Computed properties of MgZn4Se5 (I-4)

The starting structure is that of ZnSe (F-43m), with 1/5 of the Zn replaced by Mg in one ordered arrangement.

Method
HSE06: hybrid DFT (our DFT code), gave the structure
r2SCAN: meta-GGA DFT (our DFT code), relaxed for itself
r2SCAN+D4+SOC: meta-GGA DFT (our DFT code), at the HSE06 geometry
PET-OMat-S: machine-learned potential, relaxed for itself

Computing times, on virtual CPUs of a shared AMD EPYC server
Method | k-points | One run
HSE06 (our DFT code) | 6×6×6 | 59 s on 8 CPUs
HSE06 (VASP) | 3×3×3 | not given
r2SCAN (our DFT code) | 6×6×6 | 1.7 min on 1 CPU
r2SCAN+D4+SOC (our DFT code) | 6×6×6 | 1.9 min on 2 CPUs
HSEsol (our DFT code) | 3×3×3 | 52 s on 2 CPUs
PET-OMat-S | n/a | under 1 s on 1 CPU
One run is the wall time to compute the 10-atom cell from scratch, at fixed geometry with those k-points, plus any analysis of its bands, orbitals and charges, which differs between methods. Semilocal runs correct the energies, forces and stresses of HSE06 (VASP) for a coarse k-mesh, and a single run's time leaves them out.

Properties
Property | Method and value
Band gap (eV) | HSE06 gives 2.58, r2SCAN gives 2.14, r2SCAN+D4+SOC gives 1.96
Formation energy (eV/atom) | HSE06 gives −0.975, r2SCAN gives −0.964, PET-OMat-S gives −0.814
Volume per atom (Å³) | HSE06 gives 23.79, r2SCAN gives 23.42, PET-OMat-S gives 24.28
Bulk modulus (GPa) | PET-OMat-S gives 54
Harmonic-mean electron mass (m_e) | r2SCAN gives 0.146, r2SCAN+D4+SOC gives 0.144
Harmonic-mean hole mass (m_e) | r2SCAN gives 0.33, r2SCAN+D4+SOC gives 0.31

In HSE06 the gap is direct; the valence edge is mainly Se p; the conduction edge is mainly Se s and Zn s. Local-orbital LDA in the program CP2K disagrees on the band gap, giving 1.20 eV.

Stability
At 0 K, PBEsol in our DFT code finds no imaginary vibration at the zone centre.

Structure
{"space_group": "I-4 (No. 82)", "abc_angstrom": [9.092, 9.092, 5.755], "angles": [90, 90, 90], "sites": [["Mg", "2d", 0.5, 0, 0.25], ["Zn", "8g", 0.0995, 0.1977, 0.2491], ["Se", "8g", 0.1035, 0.7049, 0.009], ["Se", "2b", 0, 0, 0.5]]}

Mg has 4 Se at 2.56 Å; Zn has 4 Se at 2.47 to 2.48 Å.